Relaxed structures: MgYPd

Films of MgYPd with (10-10) faces were cut to different thicknesses. Each has the bulk's composition, and bare surfaces. The in-plane lattice was held at the bulk's, and all atoms relaxed.

MgYPd (P-62m), relaxed in r2SCAN+D3(BJ)-ATM:
{"group": "P-62m", "cell": {"a": 7.403, "c": 4.053}, "sites": [["Mg", "3g", 0, 0.7565, 0.5], ["Pd", "1a", 0, 0, 0], ["Pd", "2d", "1/3", "2/3", 0.5], ["Y", "3f", 0, 0.4123, 0]]}

The (10-10) surface of MgYPd (P-62m), 6.4 Å film, relaxed in r2SCAN:
9
Lattice="7.4342 0 0 0 4.0704 0 0 0 18.2794" pbc="T T F"
Y 5.433 0 6.668
Pd 7.353 2.035 7.169
Mg 2.748 2.035 7.441
Y 0.627 0 9.14
Pd 3.722 0 9.14
Mg 5.473 2.035 9.14
Mg 2.748 2.035 10.839
Pd 7.353 2.035 11.111
Y 5.433 0 11.611

The (10-10) surface of MgYPd (P-62m), 6.4 Å film, relaxed in PBEsol:
9
Lattice="7.3734 0 0 0 4.0231 0 0 0 18.2794" pbc="T T F"
Y 5.396 0 6.687
Pd 7.293 2.012 7.181
Mg 2.712 2.012 7.432
Y 0.625 0 9.14
Pd 3.691 0 9.14
Mg 5.435 2.012 9.14
Mg 2.712 2.012 10.847
Pd 7.293 2.012 11.098
Y 5.396 0 11.592

The (10-10) surface of MgYPd (P-62m), 6.4 Å film, relaxed in r2SCAN+D3(BJ)-ATM:
9
Lattice="7.4027 0 0 0 4.0528 0 0 0 18.2794" pbc="T T F"
Y 5.407 0 6.666
Pd 7.327 2.026 7.169
Mg 2.736 2.026 7.439
Y 0.625 0 9.14
Pd 3.701 0 9.14
Mg 5.449 2.026 9.14
Mg 2.736 2.026 10.841
Pd 7.327 2.026 11.111
Y 5.407 0 11.614

The (10-10) surface of MgYPd (P-62m), 12.8 Å film, relaxed in r2SCAN:
18
Lattice="7.4342 0 0 0 4.0704 0 0 0 24.6817" pbc="T T F"
Y 5.466 0 6.65
Pd 7.349 2.035 7.2
Mg 2.702 2.035 7.391
Pd 3.729 0 8.967
Y 0.612 0 9.185
Mg 5.494 2.035 9.181
Mg 2.816 2.035 10.628
Pd 0.02 2.035 11.318
Y 5.266 0 11.773
Y 1.549 0 12.909
Pd 3.737 2.035 13.364
Mg 6.533 2.035 14.053
Y 4.329 0 15.496
Mg 1.777 2.035 15.5
Pd 0.012 0 15.715
Mg 6.419 2.035 17.291
Pd 3.632 2.035 17.482
Y 1.749 0 18.032

The (10-10) surface of MgYPd (P-62m), 12.8 Å film, relaxed in PBEsol:
18
Lattice="7.3734 0 0 0 4.0231 0 0 0 24.6817" pbc="T T F"
Y 5.431 0 6.703
Pd 7.29 2.012 7.241
Mg 2.668 2.012 7.404
Pd 3.694 0 8.993
Y 0.611 0 9.21
Mg 5.46 2.012 9.217
Mg 2.789 2.012 10.652
Pd 0.015 2.012 11.328
Y 5.221 0 11.779
Y 1.534 0 12.902
Pd 3.702 2.012 13.354
Mg 6.476 2.012 14.03
Y 4.298 0 15.472
Mg 1.773 2.012 15.464
Pd 0.008 0 15.689
Mg 6.355 2.012 17.278
Pd 3.603 2.012 17.441
Y 1.744 0 17.979

The (10-10) surface of MgYPd (P-62m), 12.8 Å film, relaxed in r2SCAN+D3(BJ)-ATM:
18
Lattice="7.4027 0 0 0 4.0528 0 0 0 24.6817" pbc="T T F"
Y 5.44 0 6.658
Pd 7.323 2.026 7.211
Mg 2.692 2.026 7.4
Pd 3.711 0 8.984
Y 0.61 0 9.195
Mg 5.471 2.026 9.191
Mg 2.804 2.026 10.636
Pd 0.018 2.026 11.322
Y 5.244 0 11.775
Y 1.542 0 12.906
Pd 3.719 2.026 13.36
Mg 6.505 2.026 14.046
Y 4.311 0 15.486
Mg 1.77 2.026 15.491
Pd 0.009 0 15.698
Mg 6.393 2.026 17.282
Pd 3.622 2.026 17.471
Y 1.738 0 18.024

The (10-10) surface of MgYPd (P-62m), 19.2 Å film, relaxed in r2SCAN:
27
Lattice="7.4342 0 0 0 4.0704 0 0 0 31.084" pbc="T T F"
Y 5.462 0 6.635
Pd 7.344 2.035 7.179
Mg 2.694 2.035 7.356
Pd 3.722 0 8.934
Y 0.617 0 9.151
Mg 5.488 2.035 9.159
Mg 2.822 2.035 10.6
Pd 0.021 2.035 11.266
Y 5.252 0 11.757
Y 1.559 0 12.882
Pd 3.712 2.035 13.357
Mg 6.535 2.035 13.974
Pd 0.004 0 15.542
Y 4.367 0 15.542
Mg 1.822 2.035 15.542
Mg 6.535 2.035 17.11
Pd 3.712 2.035 17.727
Y 1.559 0 18.202
Y 5.252 0 19.327
Pd 0.021 2.035 19.818
Mg 2.822 2.035 20.484
Y 0.617 0 21.933
Mg 5.488 2.035 21.925
Pd 3.722 0 22.15
Mg 2.694 2.035 23.728
Pd 7.344 2.035 23.905
Y 5.462 0 24.449

The (10-10) surface of MgYPd (P-62m), 19.2 Å film, relaxed in PBEsol:
27
Lattice="7.3734 0 0 0 4.0231 0 0 0 31.084" pbc="T T F"
Y 5.424 0 6.712
Pd 7.282 2.012 7.245
Mg 2.66 2.012 7.396
Pd 3.685 0 8.985
Y 0.615 0 9.202
Mg 5.453 2.012 9.222
Mg 2.795 2.012 10.654
Pd 0.021 2.012 11.303
Y 5.21 0 11.791
Y 1.543 0 12.909
Pd 3.68 2.012 13.376
Mg 6.475 2.012 13.978
Pd 0.01 0 15.542
Y 4.336 0 15.542
Mg 1.822 2.012 15.542
Mg 6.475 2.012 17.106
Pd 3.68 2.012 17.708
Y 1.543 0 18.175
Y 5.21 0 19.293
Pd 0.021 2.012 19.781
Mg 2.795 2.012 20.43
Y 0.615 0 21.882
Mg 5.453 2.012 21.862
Pd 3.685 0 22.099
Mg 2.66 2.012 23.688
Pd 7.282 2.012 23.839
Y 5.424 0 24.372

The (10-10) surface of MgYPd (P-62m), 19.2 Å film, relaxed in r2SCAN+D3(BJ)-ATM:
27
Lattice="7.4027 0 0 0 4.0528 0 0 0 31.084" pbc="T T F"
Y 5.435 0 6.658
Pd 7.318 2.026 7.204
Mg 2.684 2.026 7.38
Pd 3.704 0 8.965
Y 0.615 0 9.175
Mg 5.465 2.026 9.182
Mg 2.809 2.026 10.621
Pd 0.019 2.026 11.284
Y 5.23 0 11.773
Y 1.553 0 12.893
Pd 3.696 2.026 13.367
Mg 6.506 2.026 13.98
Pd 0.005 0 15.542
Y 4.347 0 15.542
Mg 1.814 2.026 15.542
Mg 6.506 2.026 17.104
Pd 3.696 2.026 17.717
Y 1.553 0 18.191
Y 5.23 0 19.312
Pd 0.019 2.026 19.8
Mg 2.809 2.026 20.463
Y 0.615 0 21.909
Mg 5.465 2.026 21.902
Pd 3.704 0 22.119
Mg 2.684 2.026 23.704
Pd 7.318 2.026 23.88
Y 5.435 0 24.427
